Relaxed structures: AlAs

Films of AlAs with (001) faces were cut to different thicknesses. Each has the bulk's composition, and bare surfaces. The in-plane lattice was held at the bulk's, and all atoms relaxed.

The (001) surface of AlAs (Fm-3m), 7.9 Å film, relaxed in PBEsol (GPAW):
6
Lattice="3.7165 0 0 0 3.7165 0 0 0 18.2548" pbc="T T F"
As 1.858 1.858 6.404
Al 0 0 6.607
As 0 0 9.127
Al 1.858 1.858 9.127
Al 0 0 11.648
As 1.858 1.858 11.851

The (001) surface of AlAs (Fm-3m), 10.5 Å film, relaxed in PBEsol (GPAW):
8
Lattice="3.7165 0 0 0 3.7165 0 0 0 20.8821" pbc="T T F"
As 1.858 1.858 6.327
Al 0 0 6.742
Al 1.858 1.858 8.906
As 0 0 9.282
As 1.858 1.858 11.6
Al 0 0 11.976
Al 1.858 1.858 14.14
As 0 0 14.556

The (001) surface of AlAs (Fm-3m), 13.1 Å film, relaxed in PBEsol (GPAW):
10
Lattice="3.7165 0 0 0 3.7165 0 0 0 23.5095" pbc="T T F"
As 1.858 1.858 6.377
Al 0 0 6.661
Al 1.858 1.858 8.994
As 0 0 9.213
Al 0 0 11.755
As 1.858 1.858 11.755
As 0 0 14.297
Al 1.858 1.858 14.515
Al 0 0 16.849
As 1.858 1.858 17.133

The (001) surface of AlAs (Fm-3m), 15.8 Å film, relaxed in PBEsol (GPAW):
12
Lattice="3.7165 0 0 0 3.7165 0 0 0 26.1369" pbc="T T F"
As 1.858 1.858 6.344
Al 0 0 6.693
Al 1.858 1.858 8.931
As 0 0 9.251
As 1.858 1.858 11.694
Al 0 0 11.86
Al 1.858 1.858 14.277
As 0 0 14.443
As 1.858 1.858 16.886
Al 0 0 17.206
Al 1.858 1.858 19.444
As 0 0 19.793
